Relaxed structures: GeSb2S4

One point defect at a time was put into GeSb2S4: Ge-on-Sb antisite (site 2 of 2); S vacancy (site 2 of 4). The perfect cell has 28 atoms. Its lattice was held, and the atoms relaxed.

A neutral Ge-on-Sb antisite (site 2 of 2) in GeSb2S4 (R3m), 28-atom cell, relaxed in rev-vdW-DF2 (VASP):
{"group": "R3m", "cell": {"a": 7.728, "c": 37.679}, "sites": [["Ge", "3a", 0, 0, 0.0033], ["Ge", "3a", 0, 0, 0.4313], ["Ge", "9b", 0.167, 0.334, 0.7652], ["S", "3a", 0, 0, 0.1305], ["S", "3a", 0, 0, 0.2882], ["S", "3a", 0, 0, 0.7092], ["S", "3a", 0, 0, 0.8659], ["S", "9b", 0.0011, 0.5006, 0.867], ["S", "9b", 0.007, 0.5035, 0.7079], ["S", "9b", 0.1668, 0.3336, 0.4635], ["S", "9b", 0.167, 0.334, 0.6216], ["Sb", "3a", 0, 0, 0.5752], ["Sb", "9b", 0.0001, 0.5001, 0.5716], ["Sb", "9b", 0.0005, 0.5002, 0.0021]]}

A neutral Ge-on-Sb antisite (site 2 of 2) in GeSb2S4 (R3m), 28-atom cell, relaxed in LDA (CP2K):
{"group": "R3m", "cell": {"a": 7.614, "c": 36.069}, "sites": [["Ge", "3a", 0, 0, 0.069], ["Ge", "3a", 0, 0, 0.4963], ["Ge", "9b", 0.0009, 0.5005, 0.068], ["S", "3a", 0, 0, 0.212], ["S", "3a", 0, 0, 0.3683], ["S", "3a", 0, 0, 0.6375], ["S", "3a", 0, 0, 0.7876], ["S", "9b", 0.0002, 0.5001, 0.3689], ["S", "9b", 0.0009, 0.5004, 0.6364], ["S", "9b", 0.0052, 0.5026, 0.2115], ["S", "9b", 0.1718, 0.3436, 0.1227], ["Sb", "3a", 0, 0, 0.9269], ["Sb", "9b", 0.1669, 0.3337, 0.8302], ["Sb", "9b", 0.1671, 0.3343, 0.2631]]}

A neutral S vacancy (site 2 of 4) in GeSb2S4 (R3m), 28-atom cell, relaxed in rev-vdW-DF2 (VASP):
{"group": "R3m", "cell": {"a": 7.728, "c": 37.679}, "sites": [["Ge", "3a", 0, 0, 0.9342], ["Ge", "9b", 0.0013, 0.5006, 0.9332], ["S", "3a", 0, 0, 0.2075], ["S", "3a", 0, 0, 0.6307], ["S", "3a", 0, 0, 0.7855], ["S", "9b", 0.0037, 0.5019, 0.3678], ["S", "9b", 0.1677, 0.3355, 0.1212], ["S", "9b", 0.1679, 0.3358, 0.5413], ["S", "9b", 0.1679, 0.3358, 0.9652], ["Sb", "3a", 0, 0, 0.0705], ["Sb", "3a", 0, 0, 0.5013], ["Sb", "9b", 0.0019, 0.501, 0.5015], ["Sb", "9b", 0.0157, 0.5079, 0.0712]]}

A neutral S vacancy (site 2 of 4) in GeSb2S4 (R3m), 28-atom cell, relaxed in LDA (CP2K):
{"group": "R3m", "cell": {"a": 7.614, "c": 36.069}, "sites": [["Ge", "3a", 0, 0, 0.0668], ["Ge", "9b", 0.1671, 0.3342, 0.4006], ["S", "3a", 0, 0, 0.2152], ["S", "3a", 0, 0, 0.3686], ["S", "3a", 0, 0, 0.7892], ["S", "9b", 0.0003, 0.5001, 0.2119], ["S", "9b", 0.0012, 0.5006, 0.7884], ["S", "9b", 0.0015, 0.5007, 0.3681], ["S", "9b", 0.1686, 0.3373, 0.9692], ["Sb", "3a", 0, 0, 0.497], ["Sb", "3a", 0, 0, 0.9311], ["Sb", "9b", 0.1677, 0.3354, 0.8307], ["Sb", "9b", 0.1746, 0.3492, 0.2639]]}
